Relaxed structures: GeAs2Te4

In GeAs2Te4, one Te atom in 16 (3-fold site) was replaced by V or Pd. All runs used one cell of 28 atoms, in which the atoms and the lattice relaxed.

V substituting for Te (3-fold site) in GeAs2Te4 (R-3m), 1 in 16, spin-polarized, relaxed in r2SCAN+rVV10 (VASP):
{"group": "R3m", "cell": {"a": 8.133, "c": 39.133}, "sites": [["As", "3a", 0, 0, 0.416], ["As", "3a", 0, 0, 0.5718], ["As", "9b", 0.0112, 0.5056, 0.4302], ["As", "9b", 0.0391, 0.5195, 0.5628], ["Ge", "3a", 0, 0, 0.9947], ["Ge", "9b", 0.0056, 0.5028, 0.9985], ["Te", "3a", 0, 0, 0.1374], ["Te", "3a", 0, 0, 0.2932], ["Te", "3a", 0, 0, 0.7181], ["Te", "9b", 0.0017, 0.5008, 0.2916], ["Te", "9b", 0.0018, 0.5009, 0.7157], ["Te", "9b", 0.005, 0.5025, 0.8671], ["Te", "9b", 0.1755, 0.351, 0.4728], ["V", "3a", 0, 0, 0.8527]]}

V substituting for Te (3-fold site) in GeAs2Te4 (R-3m), 1 in 16, spin-polarized, relaxed in rev-vdW-DF2 (VASP) (doubtful):
{"group": "R3m", "cell": {"a": 8.192, "c": 38.868}, "sites": [["As", "3a", 0, 0, 0.4289], ["As", "3a", 0, 0, 0.5809], ["As", "9b", 0.1709, 0.3418, 0.9034], ["As", "9b", 0.1926, 0.3852, 0.771], ["Ge", "3a", 0, 0, 0.0043], ["Ge", "9b", 0.1696, 0.3392, 0.3356], ["Te", "3a", 0, 0, 0.2824], ["Te", "3a", 0, 0, 0.7088], ["Te", "3a", 0, 0, 0.8623], ["Te", "9b", 0.0002, 0.5001, 0.7091], ["Te", "9b", 0.019, 0.5095, 0.859], ["Te", "9b", 0.1678, 0.3356, 0.6166], ["Te", "9b", 0.1685, 0.337, 0.4668], ["V", "3a", 0, 0, 0.1481]]}

Pd substituting for Te (3-fold site) in GeAs2Te4 (R-3m), 1 in 16, relaxed in r2SCAN+rVV10 (VASP):
{"group": "R3m", "cell": {"a": 8.209, "c": 38.433}, "sites": [["As", "3a", 0, 0, 0.4151], ["As", "3a", 0, 0, 0.5707], ["As", "9b", 0.0148, 0.5074, 0.4308], ["As", "9b", 0.0487, 0.5243, 0.564], ["Ge", "3a", 0, 0, 0.9937], ["Ge", "9b", 0.0078, 0.5039, 0.9981], ["Pd", "3a", 0, 0, 0.8555], ["Te", "3a", 0, 0, 0.1372], ["Te", "3a", 0, 0, 0.2914], ["Te", "3a", 0, 0, 0.7182], ["Te", "9b", 0.0002, 0.5001, 0.7149], ["Te", "9b", 0.0038, 0.5019, 0.8674], ["Te", "9b", 0.1672, 0.3345, 0.623], ["Te", "9b", 0.1793, 0.3586, 0.4745]]}

Pd substituting for Te (3-fold site) in GeAs2Te4 (R-3m), 1 in 16, relaxed in rev-vdW-DF2 (VASP):
{"group": "R3m", "cell": {"a": 8.259, "c": 38.267}, "sites": [["As", "3a", 0, 0, 0.4183], ["As", "3a", 0, 0, 0.5705], ["As", "9b", 0.0128, 0.5064, 0.4304], ["As", "9b", 0.0497, 0.5248, 0.5647], ["Ge", "3a", 0, 0, 0.9949], ["Ge", "9b", 0.0089, 0.5045, 0.998], ["Pd", "3a", 0, 0, 0.856], ["Te", "3a", 0, 0, 0.1372], ["Te", "3a", 0, 0, 0.2897], ["Te", "3a", 0, 0, 0.7172], ["Te", "9b", 0.0037, 0.5018, 0.8668], ["Te", "9b", 0.1669, 0.3338, 0.0486], ["Te", "9b", 0.1679, 0.3357, 0.6223], ["Te", "9b", 0.1785, 0.357, 0.4746]]}
